Relaxed structures: Hg3Zn2Se2Te3

In Hg3Zn2Se2Te3, every Hg atom was replaced by Be, Mg or Pb. Each began in the structure of Hg3Zn2Se2Te3, and the atoms and the lattice relaxed within its symmetry.

Hg3Zn2Se2Te3 (R3m), relaxed in r2SCAN:
{"group": "R3m", "cell": {"a": 4.396, "c": 54.253}, "sites": [["Hg", "3a", 0, 0, 0.1976], ["Hg", "3a", 0, 0, 0.6046], ["Hg", "3a", 0, 0, 0.7988], ["Se", "3a", 0, 0, 0.0504], ["Se", "3a", 0, 0, 0.8475], ["Te", "3a", 0, 0, 0.2496], ["Te", "3a", 0, 0, 0.4443], ["Te", "3a", 0, 0, 0.6562], ["Zn", "3a", 0, 0, 0.0052], ["Zn", "3a", 0, 0, 0.3958]]}

Hg3Zn2Se2Te3 (R3m), relaxed in PBEsol:
{"group": "R3m", "cell": {"a": 4.362, "c": 53.755}, "sites": [["Hg", "3a", 0, 0, 0.1975], ["Hg", "3a", 0, 0, 0.6045], ["Hg", "3a", 0, 0, 0.7989], ["Se", "3a", 0, 0, 0.0506], ["Se", "3a", 0, 0, 0.8476], ["Te", "3a", 0, 0, 0.2495], ["Te", "3a", 0, 0, 0.4444], ["Te", "3a", 0, 0, 0.6562], ["Zn", "3a", 0, 0, 0.0051], ["Zn", "3a", 0, 0, 0.3957]]}

Hg3Zn2Se2Te3 (R3m), relaxed in HSE06:
{"group": "R3m", "cell": {"a": 4.409, "c": 54.147}, "sites": [["Hg", "3a", 0, 0, 0.2011], ["Hg", "3a", 0, 0, 0.396], ["Hg", "3a", 0, 0, 0.8024], ["Se", "3a", 0, 0, 0.1523], ["Se", "3a", 0, 0, 0.9495], ["Te", "3a", 0, 0, 0.3443], ["Te", "3a", 0, 0, 0.555], ["Te", "3a", 0, 0, 0.7504], ["Zn", "3a", 0, 0, 0.6039], ["Zn", "3a", 0, 0, 0.9951]]}

Be3Zn2Se2Te3 (R3m), relaxed in PBEsol:
{"group": "R3m", "cell": {"a": 3.973, "c": 48.785}, "sites": [["Be", "3a", 0, 0, 0.1968], ["Be", "3a", 0, 0, 0.5964], ["Be", "3a", 0, 0, 0.8051], ["Se", "3a", 0, 0, 0.0509], ["Se", "3a", 0, 0, 0.8506], ["Te", "3a", 0, 0, 0.2466], ["Te", "3a", 0, 0, 0.455], ["Te", "3a", 0, 0, 0.6458], ["Zn", "3a", 0, 0, 0.0015], ["Zn", "3a", 0, 0, 0.4013]]}

Be3Zn2Se2Te3 (R3m), relaxed in HSE06:
{"group": "R3m", "cell": {"a": 4.001, "c": 49.207}, "sites": [["Be", "3a", 0, 0, 0.197], ["Be", "3a", 0, 0, 0.5962], ["Be", "3a", 0, 0, 0.8054], ["Se", "3a", 0, 0, 0.0509], ["Se", "3a", 0, 0, 0.8506], ["Te", "3a", 0, 0, 0.2465], ["Te", "3a", 0, 0, 0.4553], ["Te", "3a", 0, 0, 0.6454], ["Zn", "3a", 0, 0, 0.0012], ["Zn", "3a", 0, 0, 0.4015]]}

Mg3Zn2Se2Te3 (R3m), relaxed in r2SCAN:
{"group": "R3m", "cell": {"a": 4.322, "c": 53.486}, "sites": [["Mg", "3a", 0, 0, 0.1998], ["Mg", "3a", 0, 0, 0.3974], ["Mg", "3a", 0, 0, 0.8036], ["Se", "3a", 0, 0, 0.1517], ["Se", "3a", 0, 0, 0.9491], ["Te", "3a", 0, 0, 0.3452], ["Te", "3a", 0, 0, 0.5537], ["Te", "3a", 0, 0, 0.7515], ["Zn", "3a", 0, 0, 0.6031], ["Zn", "3a", 0, 0, 0.995]]}

Mg3Zn2Se2Te3 (R3m), relaxed in HSE06:
{"group": "R3m", "cell": {"a": 4.333, "c": 53.586}, "sites": [["Mg", "3a", 0, 0, 0.1964], ["Mg", "3a", 0, 0, 0.6023], ["Mg", "3a", 0, 0, 0.8004], ["Se", "3a", 0, 0, 0.0509], ["Se", "3a", 0, 0, 0.8484], ["Te", "3a", 0, 0, 0.2484], ["Te", "3a", 0, 0, 0.4467], ["Te", "3a", 0, 0, 0.6545], ["Zn", "3a", 0, 0, 0.0048], ["Zn", "3a", 0, 0, 0.3971]]}

Pb3Zn2Se2Te3 (R3m), unstable to distortion according to a learned potential, relaxed in r2SCAN:
{"group": "R3m", "cell": {"a": 4.276, "c": 66.703}, "sites": [["Pb", "3a", 0, 0, 0.1985], ["Pb", "3a", 0, 0, 0.6111], ["Pb", "3a", 0, 0, 0.7926], ["Se", "3a", 0, 0, 0.0505], ["Se", "3a", 0, 0, 0.8434], ["Te", "3a", 0, 0, 0.2517], ["Te", "3a", 0, 0, 0.4334], ["Te", "3a", 0, 0, 0.6658], ["Zn", "3a", 0, 0, 0.0117], ["Zn", "3a", 0, 0, 0.3913]]}

Pb3Zn2Se2Te3 (R3m), unstable to distortion according to a learned potential, relaxed in PBEsol:
{"group": "R3m", "cell": {"a": 4.245, "c": 65.132}, "sites": [["Pb", "3a", 0, 0, 0.199], ["Pb", "3a", 0, 0, 0.6112], ["Pb", "3a", 0, 0, 0.7936], ["Se", "3a", 0, 0, 0.0503], ["Se", "3a", 0, 0, 0.8432], ["Te", "3a", 0, 0, 0.2511], ["Te", "3a", 0, 0, 0.4338], ["Te", "3a", 0, 0, 0.6648], ["Zn", "3a", 0, 0, 0.0114], ["Zn", "3a", 0, 0, 0.3916]]}

Pb3Zn2Se2Te3 (R3m), unstable to distortion according to a learned potential, relaxed in HSE06:
{"group": "R3m", "cell": {"a": 4.294, "c": 66.851}, "sites": [["Pb", "3a", 0, 0, 0.2074], ["Pb", "3a", 0, 0, 0.3892], ["Pb", "3a", 0, 0, 0.8015], ["Se", "3a", 0, 0, 0.1563], ["Se", "3a", 0, 0, 0.9494], ["Te", "3a", 0, 0, 0.3345], ["Te", "3a", 0, 0, 0.5661], ["Te", "3a", 0, 0, 0.7482], ["Zn", "3a", 0, 0, 0.6088], ["Zn", "3a", 0, 0, 0.9885]]}

Pb3Zn2Se2Te3 (R3m), held on the lattice of Hg3Zn2Se2Te3, relaxed in r2SCAN:
{"group": "R3m", "cell": {"a": 4.396, "c": 54.252}, "sites": [["Pb", "3a", 0, 0, 0.1988], ["Pb", "3a", 0, 0, 0.6127], ["Pb", "3a", 0, 0, 0.7939], ["Se", "3a", 0, 0, 0.0512], ["Se", "3a", 0, 0, 0.8456], ["Te", "3a", 0, 0, 0.2524], ["Te", "3a", 0, 0, 0.4337], ["Te", "3a", 0, 0, 0.6678], ["Zn", "3a", 0, 0, 0.007], ["Zn", "3a", 0, 0, 0.3868]]}

Pb3Zn2Se2Te3 (R3m), held on the lattice of Hg3Zn2Se2Te3, relaxed in PBEsol (doubtful: this method may have relaxed the cell to another structure than the given one):
{"group": "R3m", "cell": {"a": 4.362, "c": 53.755}, "sites": [["Pb", "3a", 0, 0, 0.2009], ["Pb", "3a", 0, 0, 0.6173], ["Pb", "3a", 0, 0, 0.7931], ["Se", "3a", 0, 0, 0.0477], ["Se", "3a", 0, 0, 0.8457], ["Te", "3a", 0, 0, 0.2557], ["Te", "3a", 0, 0, 0.4318], ["Te", "3a", 0, 0, 0.6738], ["Zn", "3a", 0, 0, 0.3842], ["Zn", "3a", 0, 0, 0.9997]]}

Pb3Zn2Se2Te3 (R3m), held on the lattice of Hg3Zn2Se2Te3, relaxed in HSE06:
{"group": "R3m", "cell": {"a": 4.409, "c": 54.143}, "sites": [["Pb", "3a", 0, 0, 0.2061], ["Pb", "3a", 0, 0, 0.3878], ["Pb", "3a", 0, 0, 0.8015], ["Se", "3a", 0, 0, 0.1543], ["Se", "3a", 0, 0, 0.9482], ["Te", "3a", 0, 0, 0.3325], ["Te", "3a", 0, 0, 0.566], ["Te", "3a", 0, 0, 0.7478], ["Zn", "3a", 0, 0, 0.6133], ["Zn", "3a", 0, 0, 0.9925]]}
